WTiMo2Te8 (Imm2)

The starting structure is that of MoTe2 (P6_3/mmc), with 1/4 of the Mo replaced by W and 1/4 of the Mo replaced by Ti in one ordered arrangement.

How was it computed?
The geometry is from r2SCAN+rVV10 (VASP, 450 eV cutoff) under symmetry constraints. Single-point runs followed with optPBE-vdW (VASP). Values from rev-vdW-DF2 (VASP) follow a separate relaxation.

Computing times, on virtual CPUs of a shared Intel Xeon server
Method | k-points | One run
r2SCAN+rVV10 (VASP) | 8×8×8 | 3.7 min on 16 CPUs
rev-vdW-DF2 (VASP) | 8×8×8 | 3.3 min on 12 CPUs
optPBE-vdW (VASP) | 8×8×8 | 5.9 min on 4 CPUs
One run is the wall time to compute the 12-atom cell from scratch, at fixed geometry with those k-points, plus any analysis of its bands, orbitals and charges, which differs between methods.

optPBE-vdW is a nonlocal van der Waals functional whose exchange was fitted to molecular dimers. The density of states is a broadened average over interpolated bands, and can be 20% or more from the value at the Fermi level itself.

What does the calculation predict?
Property | Method and value
Formation energy (eV/atom) | r2SCAN+rVV10 gives −0.321, rev-vdW-DF2 gives −0.268
Volume per atom (Å³) | r2SCAN+rVV10 gives 26.14, rev-vdW-DF2 gives 25.59
Density of states within 0.4 eV of E_F (states/eV per atom) | r2SCAN+rVV10 gives 0.39, rev-vdW-DF2 gives 0.46, optPBE-vdW gives 0.45

It has no band gap in r2SCAN+rVV10, and the states at the Fermi level are mainly Te p, W d and Ti d.

Where are the atoms?
The crystal is orthorhombic, Imm2 (No. 44), with a = 3.580 Å, b = 28.069 Å, c = 6.242 Å. Its sites are Ti 2b (0, 1/2, 0.313); Mo 4d (0, 0.2499, 0.667); Te 4d (0, 0.3133, 0.334), 4d (0, 0.0664, 0.667), 4d (0, 0.1866, 0.334), 4d (0, 0.4380, 0.669); W 2a (0, 0, 0.347).